Relaxed structures: MgCdB4

The Mg and Cd atoms of MgCdB4 were arranged in different patterns on the sites that they share. All patterns used one cell of 24 atoms with 8 of these sites, and the atoms and the lattice relaxed.

MgCdB4 (Pmma), relaxed in r2SCAN (VASP):
{"group": "Pmma", "cell": {"a": 5.406, "b": 3.694, "c": 6.215}, "sites": [["B", "4j", 0.0801, 0.5, 0.6226], ["B", "4j", 0.0846, 0.5, 0.1267], ["Cd", "2e", 0.25, 0, 0.8679], ["Mg", "2e", 0.25, 0, 0.3778]]}

MgCdB4 (Pmma), relaxed in PBEsol (GPAW):
{"group": "Pmma", "cell": {"a": 5.38, "b": 3.653, "c": 6.192}, "sites": [["B", "4j", 0.0807, 0.5, 0.6231], ["B", "4j", 0.0841, 0.5, 0.1258], ["Cd", "2e", 0.25, 0, 0.8675], ["Mg", "2e", 0.25, 0, 0.377]]}

MgCdB4 (Fmmm), relaxed in PBEsol (GPAW):
{"group": "Fmmm", "cell": {"a": 7.292, "b": 10.737, "c": 12.403}, "sites": [["B", "16k", 0.25, 0.0828, 0.25], ["B", "16o", 0.2345, 0.0845, 0.5], ["B", "32p", 0.2428, 0.1663, 0.3758], ["Cd", "8c", 0, 0.25, 0.25], ["Cd", "8i", 0, 0, 0.1201], ["Mg", "8h", 0, 0.2479, 0], ["Mg", "8i", 0, 0, 0.3745]]}

MgCdB4 (Cm), relaxed in PBEsol (GPAW):
{"group": "Cm", "cell": {"a": 10.726, "b": 7.297, "c": 8.191, "beta": 130.77}, "sites": [["B", "4b", 0.0393, 0.2352, 0.2488], ["B", "4b", 0.0815, 0.2366, 0.4999], ["B", "4b", 0.1645, 0.2571, 0.0005], ["B", "4b", 0.2065, 0.2496, 0.2498], ["B", "4b", 0.2907, 0.2432, 0.7501], ["B", "4b", 0.3332, 0.2573, 0.0015], ["B", "4b", 0.4146, 0.2499, 0.4988], ["B", "4b", 0.4566, 0.2427, 0.7509], ["Cd", "2a", 0.1245, 0.5, 0.7494], ["Cd", "2a", 0.1256, 0, 0.757], ["Cd", "2a", 0.2455, 0.5, 0.496], ["Cd", "2a", 0.3728, 0, 0.2473], ["Mg", "2a", 0.2493, 0, 0.4985], ["Mg", "2a", 0.3717, 0.5, 0.249], ["Mg", "2a", 0.4985, 0.5, 0.9981], ["Mg", "2a", 0.499, 0, 0.0041]]}
